Ba3In2Bi4 (C2/m)

The starting structure is a calculated one from the Alexandria database (agm005615536).

Method
r2SCAN: meta-GGA DFT (our DFT code), gave the structure
PBEsol: plane-wave DFT (our DFT code), relaxed for itself
PET-OMAD-S: machine-learned potential, relaxed for itself

Computing times, on virtual CPUs of a shared AMD EPYC server
Method | k-points | One run
r2SCAN (our DFT code) | 6×4×6 | 3 min on 1 CPU
r2SCAN (VASP) | 6×4×6 | not given
PBEsol (our DFT code) | 6×4×6 | 90 s on 1 CPU
r2SCAN+SOC (our DFT code) | 6×4×6 | 2.7 min on 4 CPUs
PET-OMAD-S | n/a | under 1 s on 1 CPU
One run is the wall time to compute the 9-atom cell from scratch, at fixed geometry with those k-points, plus any analysis of its bands, orbitals and charges, which differs between methods.

The density of states is a broadened average over interpolated bands, and can be 20% or more from the value at the Fermi level itself.

Structure
Monoclinic, C2/m (No. 12), with a = 18.012 Å, b = 4.922 Å, c = 8.403 Å, β = 108.7°
In 4i (0.3323, 0, 0.013)
Ba 2a (0, 0, 0), 4i (0.1321, 0, 0.566)
Bi 4i (0.2140, 0, 0.211), 4i (0.4828, 0, 0.296)

Properties
Formation energy (eV/atom): r2SCAN gives −0.816, PBEsol gives −0.665, PET-OMAD-S gives −0.651
Volume per atom (Å³): r2SCAN gives 39.20, PBEsol gives 37.23, PET-OMAD-S gives 37.30
Bulk modulus (GPa): PBEsol gives 29, PET-OMAD-S gives 24
Density of states at E_F (states/eV per atom): r2SCAN gives 0.16, PBEsol gives 0.26
Shear modulus (GPa): PBEsol gives 13, PET-OMAD-S gives 11
Debye temperature from elasticity (K): PBEsol gives 132, PET-OMAD-S gives 121
Highest phonon at Γ (cm⁻¹): PBEsol gives 129, PET-OMAD-S gives 125

It has no band gap in r2SCAN.

Stability
At 0 K, PBEsol finds no imaginary vibration at the zone centre.